Relaxed structures: HfSSe

In HfSSe, every Hf atom was replaced by Ti, Zr or Mo. Each began in the structure of HfSSe, and the atoms and the lattice relaxed within its symmetry.

HfSSe (P3m1), relaxed in rVV10:
{"group": "P3m1", "cell": {"a": 3.73, "c": 6.031}, "sites": [["Hf", "1b", "1/3", "2/3", 0.9867], ["S", "1a", 0, 0, 0.7547], ["Se", "1c", "2/3", "1/3", 0.2586]]}

TiSSe (P3m1), held on the lattice of HfSSe, relaxed in rVV10:
{"group": "P3m1", "cell": {"a": 3.731, "c": 6.032}, "sites": [["S", "1a", 0, 0, 0.7772], ["Se", "1c", "2/3", "1/3", 0.2412], ["Ti", "1b", "1/3", "2/3", 0.9816]]}
